Relaxed structures: CH2ClF

Hydrostatic pressure was applied to CH2ClF. The atoms and the lattice relaxed at each pressure.

CH2ClF (P21), relaxed in HSE06+D3 (VASP) (doubtful: two programs disagree under rVV10):
{"group": "P2_1", "cell": {"a": 5.061, "b": 4.212, "c": 6.862, "beta": 107.62}, "sites": [["C", "2a", 0.1607, 0.501, 0.3103], ["Cl", "2a", 0.3334, 0.3637, 0.1394], ["F", "2a", 0.2308, 0.3121, 0.482], ["H", "2a", 0.0612, 0.9826, 0.7638], ["H", "2a", 0.2286, 0.7421, 0.3547]]}

CH2ClF (P21), relaxed in rVV10 (our DFT code) (doubtful: two programs disagree under rVV10):
{"group": "P2_1", "cell": {"a": 4.915, "b": 4.056, "c": 6.753, "beta": 108.01}, "sites": [["C", "2a", 0.1528, 0.5032, 0.3083], ["Cl", "2a", 0.3345, 0.3545, 0.1319], ["F", "2a", 0.2409, 0.3179, 0.4915], ["H", "2a", 0.0765, 0.9664, 0.765], ["H", "2a", 0.2157, 0.7595, 0.3451]]}

CH2ClF (P21), relaxed in r2SCAN+D3(BJ) (our DFT code) (doubtful: two programs disagree under rVV10):
{"group": "P2_1", "cell": {"a": 4.987, "b": 4.083, "c": 6.725, "beta": 108.54}, "sites": [["C", "2a", 0.1516, 0.5014, 0.3097], ["Cl", "2a", 0.3303, 0.3609, 0.1346], ["F", "2a", 0.241, 0.3216, 0.4913], ["H", "2a", 0.0732, 0.9615, 0.765], ["H", "2a", 0.2087, 0.7561, 0.3455]]}

CH2ClF (P21), relaxed in PBEsol+D3 (SIESTA):
{"group": "P2_1", "cell": {"a": 4.797, "b": 3.957, "c": 6.698, "beta": 107.52}, "sites": [["C", "2a", 0.1496, 0.5016, 0.3077], ["Cl", "2a", 0.3279, 0.3477, 0.1272], ["F", "2a", 0.2481, 0.3191, 0.4936], ["H", "2a", 0.0925, 0.9583, 0.762], ["H", "2a", 0.2115, 0.7748, 0.3409]]}

CH2ClF (P21), at 1 GPa, relaxed in HSE06+D3 (VASP):
{"group": "P2_1", "cell": {"a": 4.96, "b": 4.054, "c": 6.54, "beta": 108.18}, "sites": [["C", "2a", 0.1506, 0.5002, 0.3092], ["Cl", "2a", 0.3282, 0.3663, 0.1303], ["F", "2a", 0.2477, 0.3246, 0.4981], ["H", "2a", 0.0743, 0.9513, 0.7629], ["H", "2a", 0.1984, 0.7592, 0.3437]]}

CH2ClF (P21), at 1 GPa, relaxed in rVV10 (our DFT code):
{"group": "P2_1", "cell": {"a": 4.856, "b": 3.926, "c": 6.552, "beta": 108.55}, "sites": [["C", "2a", 0.1454, 0.5025, 0.3082], ["Cl", "2a", 0.3309, 0.3566, 0.1274], ["F", "2a", 0.2513, 0.3253, 0.5026], ["H", "2a", 0.0851, 0.9447, 0.7638], ["H", "2a", 0.194, 0.7724, 0.3389]]}

CH2ClF (P21), at 1 GPa, relaxed in r2SCAN+D3(BJ) (our DFT code):
{"group": "P2_1", "cell": {"a": 4.897, "b": 3.924, "c": 6.507, "beta": 108.8}, "sites": [["C", "2a", 0.1436, 0.5007, 0.3092], ["Cl", "2a", 0.3259, 0.3631, 0.1278], ["F", "2a", 0.2541, 0.3307, 0.5027], ["H", "2a", 0.0828, 0.936, 0.7623], ["H", "2a", 0.184, 0.7711, 0.337]]}

CH2ClF (P21), at 2 GPa, relaxed in HSE06+D3 (VASP):
{"group": "P2_1", "cell": {"a": 4.877, "b": 3.943, "c": 6.411, "beta": 108.4}, "sites": [["C", "2a", 0.1465, 0.5002, 0.3087], ["Cl", "2a", 0.3271, 0.3644, 0.1268], ["F", "2a", 0.2538, 0.3284, 0.5045], ["H", "2a", 0.081, 0.94, 0.7622], ["H", "2a", 0.1878, 0.7685, 0.3393]]}

CH2ClF (P21), at 2 GPa, relaxed in rVV10 (our DFT code):
{"group": "P2_1", "cell": {"a": 4.81, "b": 3.836, "c": 6.433, "beta": 108.78}, "sites": [["C", "2a", 0.141, 0.5021, 0.3083], ["Cl", "2a", 0.3288, 0.3579, 0.1244], ["F", "2a", 0.2579, 0.3304, 0.5092], ["H", "2a", 0.0899, 0.9305, 0.7623], ["H", "2a", 0.1804, 0.7806, 0.3349]]}

CH2ClF (P21), at 2 GPa, relaxed in r2SCAN+D3(BJ) (our DFT code):
{"group": "P2_1", "cell": {"a": 4.834, "b": 3.823, "c": 6.391, "beta": 108.89}, "sites": [["C", "2a", 0.1396, 0.5004, 0.3094], ["Cl", "2a", 0.3242, 0.3632, 0.1245], ["F", "2a", 0.2606, 0.3355, 0.509], ["H", "2a", 0.0876, 0.9227, 0.7601], ["H", "2a", 0.1715, 0.7797, 0.3329]]}

CH2ClF (P21), at 4 GPa, relaxed in HSE06+D3 (VASP):
{"group": "P2_1", "cell": {"a": 4.768, "b": 3.779, "c": 6.253, "beta": 108.51}, "sites": [["C", "2a", 0.14, 0.4999, 0.3084], ["Cl", "2a", 0.3248, 0.3617, 0.1225], ["F", "2a", 0.2631, 0.3374, 0.5137], ["H", "2a", 0.0896, 0.9199, 0.7592], ["H", "2a", 0.1686, 0.7826, 0.3314]]}

CH2ClF (P21), at 4 GPa, relaxed in rVV10 (our DFT code):
{"group": "P2_1", "cell": {"a": 4.736, "b": 3.708, "c": 6.29, "beta": 108.93}, "sites": [["C", "2a", 0.1356, 0.5015, 0.3085], ["Cl", "2a", 0.3264, 0.3593, 0.1205], ["F", "2a", 0.2666, 0.3374, 0.5173], ["H", "2a", 0.0956, 0.9118, 0.7591], ["H", "2a", 0.163, 0.7916, 0.3298]]}

CH2ClF (P21), at 4 GPa, relaxed in r2SCAN+D3(BJ) (our DFT code):
{"group": "P2_1", "cell": {"a": 4.743, "b": 3.69, "c": 6.25, "beta": 108.94}, "sites": [["C", "2a", 0.1352, 0.5001, 0.3098], ["Cl", "2a", 0.3225, 0.3628, 0.1206], ["F", "2a", 0.2687, 0.341, 0.5165], ["H", "2a", 0.0934, 0.9068, 0.7568], ["H", "2a", 0.1573, 0.7907, 0.3287]]}

CH2ClF (P21), at 4 GPa, relaxed in PBEsol+D3 (SIESTA):
{"group": "P2_1", "cell": {"a": 4.674, "b": 3.618, "c": 6.197, "beta": 108.63}, "sites": [["C", "2a", 0.1333, 0.4994, 0.3096], ["Cl", "2a", 0.3208, 0.3578, 0.1157], ["F", "2a", 0.2753, 0.341, 0.5213], ["H", "2a", 0.1061, 0.8961, 0.7554], ["H", "2a", 0.1531, 0.8072, 0.3267]]}
